Relaxed structures: O

In pure O at 4 GPa, every O atom was replaced by S or Se. Each began in the structure of O, and the atoms and the lattice relaxed at 4 GPa within its symmetry.

S (P42/mnm), at 4 GPa, relaxed in r2SCAN+D3(BJ) (VASP):
{"group": "P4_2/mnm", "cell": {"a": 5.187, "c": 2.951}, "sites": [["S", "4g", 0.1277, 0.1277, 0.5]]}

S (P42/mnm), at 4 GPa, relaxed in rev-vdW-DF2 (VASP):
{"group": "P4_2/mnm", "cell": {"a": 5.142, "c": 2.957}, "sites": [["S", "4g", 0.1304, 0.1304, 0.5]]}

S (P42/mnm), at 4 GPa, relaxed in LDA (GPAW):
{"group": "P4_2/mnm", "cell": {"a": 5.016, "c": 2.855}, "sites": [["S", "4g", 0.1339, 0.1339, 0.5]]}

Se (P42/mnm), at 4 GPa, relaxed in r2SCAN+D3(BJ) (VASP):
{"group": "P4_2/mnm", "cell": {"a": 5.659, "c": 2.81}, "sites": [["Se", "4g", 0.1412, 0.1412, 0.5]]}

Se (P42/mnm), at 4 GPa, relaxed in rev-vdW-DF2 (VASP):
{"group": "P4_2/mnm", "cell": {"a": 5.61, "c": 2.819}, "sites": [["Se", "4g", 0.1458, 0.1458, 0.5]]}

Se (P42/mnm), at 4 GPa, relaxed in LDA (GPAW):
{"group": "P4_2/mnm", "cell": {"a": 5.482, "c": 2.759}, "sites": [["Se", "4g", 0.1478, 0.1478, 0.5]]}
